Relaxed structures: Ge7C

In Ge7C, every Ge atom was replaced by Si or Sn. Each began in the structure of Ge7C, and the atoms and the lattice relaxed within its symmetry.

Si7C (Pmm2), relaxed in r2SCAN (VASP):
{"group": "Pmm2", "cell": {"a": 3.633, "b": 7.352, "c": 5.171}, "sites": [["C", "1b", 0, 0.5, 0.0077], ["Si", "1a", 0, 0, 0.0005], ["Si", "1c", 0.5, 0, 0.7253], ["Si", "1d", 0.5, 0.5, 0.8114], ["Si", "2g", 0, 0.2861, 0.2258], ["Si", "2h", 0.5, 0.2704, 0.5018]]}

Si7C (Pmm2), relaxed in MS0 (VASP):
{"group": "Pmm2", "cell": {"a": 3.644, "b": 7.344, "c": 5.177}, "sites": [["C", "1b", 0, 0.5, 0.009], ["Si", "1a", 0, 0, 0.9984], ["Si", "1c", 0.5, 0, 0.7259], ["Si", "1d", 0.5, 0.5, 0.8102], ["Si", "2g", 0, 0.2855, 0.2271], ["Si", "2h", 0.5, 0.2701, 0.5011]]}

Sn7C (Pmm2), relaxed in r2SCAN (VASP):
{"group": "Pmm2", "cell": {"a": 4.345, "b": 8.799, "c": 6.192}, "sites": [["C", "1b", 0, 0.5, 0.0087], ["Sn", "1a", 0, 0, 0.9997], ["Sn", "1c", 0.5, 0, 0.7131], ["Sn", "1d", 0.5, 0.5, 0.8346], ["Sn", "2g", 0, 0.2935, 0.2182], ["Sn", "2h", 0.5, 0.2782, 0.5038]]}

Sn7C (Pmm2), relaxed in PBEsol (VASP):
{"group": "Pmm2", "cell": {"a": 4.304, "b": 8.735, "c": 6.183}, "sites": [["C", "1b", 0, 0.5, 0.0069], ["Sn", "1a", 0, 0, 0.9995], ["Sn", "1c", 0.5, 0, 0.7091], ["Sn", "1d", 0.5, 0.5, 0.8408], ["Sn", "2g", 0, 0.2939, 0.217], ["Sn", "2h", 0.5, 0.2814, 0.5048]]}

Sn7C (Pmm2), relaxed in MS0 (VASP):
{"group": "Pmm2", "cell": {"a": 4.342, "b": 8.729, "c": 6.193}, "sites": [["C", "1b", 0, 0.5, 0.0063], ["Sn", "1a", 0, 0, 0.9982], ["Sn", "1c", 0.5, 0, 0.7124], ["Sn", "1d", 0.5, 0.5, 0.8381], ["Sn", "2g", 0, 0.2932, 0.2187], ["Sn", "2h", 0.5, 0.2806, 0.5038]]}

Si7C (Pmm2), held on the lattice of Ge7C, relaxed in r2SCAN (VASP):
{"group": "Pmm2", "cell": {"a": 3.817, "b": 7.673, "c": 5.398}, "sites": [["C", "1b", 0, 0.5, 0.0163], ["Si", "1a", 0, 0, 0.9936], ["Si", "1c", 0.5, 0, 0.727], ["Si", "1d", 0.5, 0.5, 0.8058], ["Si", "2g", 0, 0.2868, 0.2287], ["Si", "2h", 0.5, 0.2684, 0.5]]}

Si7C (Pmm2), held on the lattice of Ge7C, relaxed in PBEsol (VASP):
{"group": "Pmm2", "cell": {"a": 3.804, "b": 7.659, "c": 5.394}, "sites": [["C", "1b", 0, 0.5, 0.0144], ["Si", "1a", 0, 0, 0.9947], ["Si", "1c", 0.5, 0, 0.7254], ["Si", "1d", 0.5, 0.5, 0.8097], ["Si", "2g", 0, 0.2878, 0.2274], ["Si", "2h", 0.5, 0.27, 0.5005]]}

Si7C (Pmm2), held on the lattice of Ge7C, relaxed in MS0 (VASP):
{"group": "Pmm2", "cell": {"a": 3.806, "b": 7.616, "c": 5.372}, "sites": [["C", "1b", 0, 0.5, 0.0161], ["Si", "1a", 0, 0, 0.9931], ["Si", "1c", 0.5, 0, 0.7274], ["Si", "1d", 0.5, 0.5, 0.8053], ["Si", "2g", 0, 0.2857, 0.2293], ["Si", "2h", 0.5, 0.2683, 0.4997]]}
